Relaxed structures: InAlPAs

In InAlPAs, every In atom was replaced by Sb, Tl or Bi. Each began in the structure of InAlPAs, and the atoms and the lattice relaxed within its symmetry.

SbAlPAs (P3m1), unstable to distortion according to a learned potential, relaxed in r2SCAN (VASP):
{"group": "P3m1", "cell": {"a": 3.919, "c": 24.872}, "sites": [["Al", "1a", 0, 0, 0.2066], ["Al", "1a", 0, 0, 0.4659], ["Al", "1c", "2/3", "1/3", 0.3316], ["As", "1c", "2/3", "1/3", 0.1738], ["As", "1c", "2/3", "1/3", 0.4329], ["As", "1c", "2/3", "1/3", 0.7795], ["P", "1a", 0, 0, 0.3039], ["P", "1a", 0, 0, 0.5634], ["P", "1a", 0, 0, 0.9931], ["Sb", "1a", 0, 0, 0.8386], ["Sb", "1c", "2/3", "1/3", 0.0473], ["Sb", "1c", "2/3", "1/3", 0.6153]]}

SbAlPAs (P3m1), unstable to distortion according to a learned potential, relaxed in PBEsol (VASP):
{"group": "P3m1", "cell": {"a": 3.911, "c": 23.675}, "sites": [["Al", "1a", 0, 0, 0.2001], ["Al", "1a", 0, 0, 0.4728], ["Al", "1c", "2/3", "1/3", 0.3315], ["As", "1c", "2/3", "1/3", 0.164], ["As", "1c", "2/3", "1/3", 0.4372], ["As", "1c", "2/3", "1/3", 0.78], ["P", "1a", 0, 0, 0.3016], ["P", "1a", 0, 0, 0.5748], ["P", "1a", 0, 0, 0.9795], ["Sb", "1a", 0, 0, 0.8426], ["Sb", "1c", "2/3", "1/3", 0.0374], ["Sb", "1c", "2/3", "1/3", 0.6304]]}

TlAlPAs (P3m1), relaxed in r2SCAN (VASP):
{"group": "P3m1", "cell": {"a": 4.122, "c": 20.481}, "sites": [["Al", "1a", 0, 0, 0.181], ["Al", "1a", 0, 0, 0.4902], ["Al", "1c", "2/3", "1/3", 0.3315], ["As", "1c", "2/3", "1/3", 0.1434], ["As", "1c", "2/3", "1/3", 0.4521], ["As", "1c", "2/3", "1/3", 0.784], ["P", "1a", 0, 0, 0.2975], ["P", "1a", 0, 0, 0.6057], ["P", "1a", 0, 0, 0.9643], ["Tl", "1a", 0, 0, 0.8377], ["Tl", "1c", "2/3", "1/3", 0.0114], ["Tl", "1c", "2/3", "1/3", 0.6531]]}

TlAlPAs (P3m1), relaxed in PBEsol (VASP):
{"group": "P3m1", "cell": {"a": 4.117, "c": 20.397}, "sites": [["Al", "1a", 0, 0, 0.1807], ["Al", "1a", 0, 0, 0.4902], ["Al", "1c", "2/3", "1/3", 0.331], ["As", "1c", "2/3", "1/3", 0.143], ["As", "1c", "2/3", "1/3", 0.4522], ["As", "1c", "2/3", "1/3", 0.7843], ["P", "1a", 0, 0, 0.2976], ["P", "1a", 0, 0, 0.6064], ["P", "1a", 0, 0, 0.9644], ["Tl", "1a", 0, 0, 0.8379], ["Tl", "1c", "2/3", "1/3", 0.0111], ["Tl", "1c", "2/3", "1/3", 0.6532]]}

BiAlPAs (P3m1), unstable to distortion according to a learned potential, relaxed in r2SCAN (VASP):
{"group": "P3m1", "cell": {"a": 3.997, "c": 24.003}, "sites": [["Al", "1a", 0, 0, 0.2038], ["Al", "1a", 0, 0, 0.4697], ["Al", "1c", "2/3", "1/3", 0.3321], ["As", "1c", "2/3", "1/3", 0.1712], ["As", "1c", "2/3", "1/3", 0.4374], ["As", "1c", "2/3", "1/3", 0.776], ["Bi", "1a", 0, 0, 0.8395], ["Bi", "1c", "2/3", "1/3", 0.039], ["Bi", "1c", "2/3", "1/3", 0.6278], ["P", "1a", 0, 0, 0.3048], ["P", "1a", 0, 0, 0.5706], ["P", "1a", 0, 0, 0.9802]]}

BiAlPAs (P3m1), unstable to distortion according to a learned potential, relaxed in PBEsol (VASP):
{"group": "P3m1", "cell": {"a": 3.996, "c": 23.411}, "sites": [["Al", "1a", 0, 0, 0.2008], ["Al", "1a", 0, 0, 0.4729], ["Al", "1c", "2/3", "1/3", 0.3319], ["As", "1c", "2/3", "1/3", 0.1665], ["As", "1c", "2/3", "1/3", 0.4393], ["As", "1c", "2/3", "1/3", 0.7758], ["Bi", "1a", 0, 0, 0.8412], ["Bi", "1c", "2/3", "1/3", 0.035], ["Bi", "1c", "2/3", "1/3", 0.6344], ["P", "1a", 0, 0, 0.3039], ["P", "1a", 0, 0, 0.5758], ["P", "1a", 0, 0, 0.9746]]}

TlAlPAs (P3m1), held on the lattice of InAlPAs, relaxed in r2SCAN (VASP):
{"group": "P3m1", "cell": {"a": 4.082, "c": 20.192}, "sites": [["Al", "1a", 0, 0, 0.1807], ["Al", "1a", 0, 0, 0.4899], ["Al", "1c", "2/3", "1/3", 0.3312], ["As", "1c", "2/3", "1/3", 0.1435], ["As", "1c", "2/3", "1/3", 0.4522], ["As", "1c", "2/3", "1/3", 0.784], ["P", "1a", 0, 0, 0.2976], ["P", "1a", 0, 0, 0.6058], ["P", "1a", 0, 0, 0.9644], ["Tl", "1a", 0, 0, 0.8379], ["Tl", "1c", "2/3", "1/3", 0.0115], ["Tl", "1c", "2/3", "1/3", 0.6533]]}

TlAlPAs (P3m1), held on the lattice of InAlPAs, relaxed in PBEsol (VASP):
{"group": "P3m1", "cell": {"a": 4.075, "c": 20.133}, "sites": [["Al", "1a", 0, 0, 0.1805], ["Al", "1a", 0, 0, 0.4899], ["Al", "1c", "2/3", "1/3", 0.3306], ["As", "1c", "2/3", "1/3", 0.1432], ["As", "1c", "2/3", "1/3", 0.4521], ["As", "1c", "2/3", "1/3", 0.7842], ["P", "1a", 0, 0, 0.2978], ["P", "1a", 0, 0, 0.6064], ["P", "1a", 0, 0, 0.9646], ["Tl", "1a", 0, 0, 0.8381], ["Tl", "1c", "2/3", "1/3", 0.0113], ["Tl", "1c", "2/3", "1/3", 0.6533]]}
